Relaxed structures: FeCoB

In FeCoB, every Co atom was replaced by Mn, Ni or Pd. Each began in the structure of FeCoB, and the atoms and the lattice relaxed within its symmetry.

FePdB (Ima2), held on the lattice of FeCoB, spin-polarized, relaxed in PBEsol (VASP):
{"group": "Ima2", "cell": {"a": 4.148, "b": 4.976, "c": 4.968}, "sites": [["B", "4a", 0, 0, 0.2395], ["Fe", "4b", 0.25, 0.1715, 0.9214], ["Pd", "4b", 0.25, 0.6598, 0.0891]]}
